Orthorhombic Sr4SbAs from first principles

Sr4SbAs was derived from Sr2Sb (I4/mmm) by replacing 50% of the Sb by As in an ordered pattern.

How was it computed?
We optimised the atoms and lattice with plane-wave r2SCAN in our DFT code, keeping the symmetry. For comparison we relaxed it with PBEsol (our DFT code), the machine-learned potential MACE-MPA-0 and the hybrid HSEsol (our DFT code).

Computing times, on virtual CPUs of a shared AMD EPYC server
Method | k-points | One run
r2SCAN (our DFT code) | 4×4×4 | 93 s on 1 CPU
r2SCAN (VASP) | 4×4×4 | not given
PBEsol (our DFT code) | 4×4×4 | 46 s on 1 CPU
rSCAN (VASP) | 4×4×4 | not given
HSE06 (VASP) | 2×2×2 | not given
HSEsol (our DFT code) | 3×3×3 | 71 s on 2 CPUs
MACE-MPA-0 | n/a | under 1 s on 1 CPU
One run is the wall time to compute the 12-atom cell from scratch, at fixed geometry with those k-points, plus any analysis of its bands, orbitals and charges, which differs between methods. Semilocal runs correct the energies, forces and stresses of HSEsol (our DFT code) for a coarse k-mesh, and a single run's time leaves them out.

HSEsol is HSE06's screened hybrid on PBEsol in place of PBE.

What does the calculation predict?
Property | Method and value
Formation energy (eV/atom) | r2SCAN gives −1.039, PBEsol gives −0.872, MACE-MPA-0 gives −0.827
Volume per atom (Å³) | r2SCAN gives 35.43, PBEsol gives 33.90, MACE-MPA-0 gives 35.66, HSEsol gives 34.21
Bulk modulus (GPa) | PBEsol gives 31, MACE-MPA-0 gives 27
Shear modulus (GPa) | PBEsol gives 22, MACE-MPA-0 gives 18
Debye temperature from elasticity (K) | PBEsol gives 226, MACE-MPA-0 gives 205

It has no band gap in r2SCAN. GAM in the program VASP disagrees on the formation energy, giving −0.476 eV/atom.

What is known of its stability?
At 0 K, r2SCAN finds a vibration that is very soft or unstable, though PBEsol finds no imaginary vibration at the zone centre. Its r2SCAN energy of mixing from Sr2Sb and Sr2As in the I4/mmm structure is +15 meV/atom.

Where are the atoms?
The crystal is orthorhombic, Cmcm (No. 63), with a = 6.992 Å, b = 17.341 Å, c = 7.014 Å. Its sites are Sr 8d (1/4, 1/4, 0), 4c (0, 0.0657, 3/4), 4c (0, 0.5751, 1/4); As 4c (0, 0.1188, 1/4); Sb 4c (0, 0.3872, 1/4).